Relaxed structures: GaAlN2

In GaAlN2, one Al atom in 12 (site 1 of 3) was replaced by Sc or Ge. All runs used one cell of 48 atoms, in which the atoms and the lattice relaxed.

Sc substituting for Al (site 1 of 3) in GaAlN2 (P3m1), 1 in 12, relaxed in PBE (VASP):
{"group": "P3m1", "cell": {"a": 6.381, "c": 15.462}, "sites": [["Al", "1a", 0, 0, 0.5014], ["Al", "1b", "1/3", "2/3", 0.6637], ["Al", "3d", 0.0002, 0.5001, 0.5031], ["Al", "3d", 0.3327, 0.1663, 0.6635], ["Al", "3d", 0.5012, 0.0025, 0.1672], ["Ga", "1a", 0, 0, 0.8308], ["Ga", "1b", "1/3", "2/3", 0.0009], ["Ga", "1b", "1/3", "2/3", 0.3355], ["Ga", "3d", 0.0006, 0.5003, 0.8294], ["Ga", "3d", 0.3368, 0.1684, 0.338], ["Ga", "3d", 0.3373, 0.1687, 0.9997], ["N", "1a", 0, 0, 0.3023], ["N", "1a", 0, 0, 0.6254], ["N", "1a", 0, 0, 0.96], ["N", "1b", "1/3", "2/3", 0.1306], ["N", "1b", "1/3", "2/3", 0.4647], ["N", "1b", "1/3", "2/3", 0.7867], ["N", "3d", 0.0003, 0.5002, 0.6263], ["N", "3d", 0.0014, 0.5007, 0.9571], ["N", "3d", 0.3327, 0.1663, 0.7871], ["N", "3d", 0.3354, 0.1677, 0.4662], ["N", "3d", 0.3527, 0.1764, 0.127], ["N", "3d", 0.5002, 0.0003, 0.2919], ["Sc", "1a", 0, 0, 0.168]]}

Ge substituting for Al (site 1 of 3) in GaAlN2 (P3m1), 1 in 12, relaxed in PBE (VASP):
{"group": "P3m1", "cell": {"a": 6.366, "c": 15.502}, "sites": [["Al", "1a", 0, 0, 0.5023], ["Al", "1b", "1/3", "2/3", 0.6634], ["Al", "3d", 0.0002, 0.5001, 0.5027], ["Al", "3d", 0.0014, 0.5007, 0.1691], ["Al", "3d", 0.3332, 0.1666, 0.6636], ["Ga", "1a", 0, 0, 0.83], ["Ga", "1b", "1/3", "2/3", 0.001], ["Ga", "1b", "1/3", "2/3", 0.3367], ["Ga", "3d", 0.0007, 0.5003, 0.8296], ["Ga", "3d", 0.3351, 0.1675, 0.9993], ["Ga", "3d", 0.3367, 0.1684, 0.3373], ["Ge", "1a", 0, 0, 0.1683], ["N", "1a", 0, 0, 0.2942], ["N", "1a", 0, 0, 0.6254], ["N", "1a", 0, 0, 0.9588], ["N", "1b", "1/3", "2/3", 0.1311], ["N", "1b", "1/3", "2/3", 0.4649], ["N", "1b", "1/3", "2/3", 0.7863], ["N", "3d", 0.0003, 0.5001, 0.2922], ["N", "3d", 0.0012, 0.5006, 0.958], ["N", "3d", 0.3332, 0.1666, 0.7869], ["N", "3d", 0.3337, 0.1669, 0.4649], ["N", "3d", 0.3391, 0.1695, 0.1299], ["N", "3d", 0.5, 0.0001, 0.6256]]}
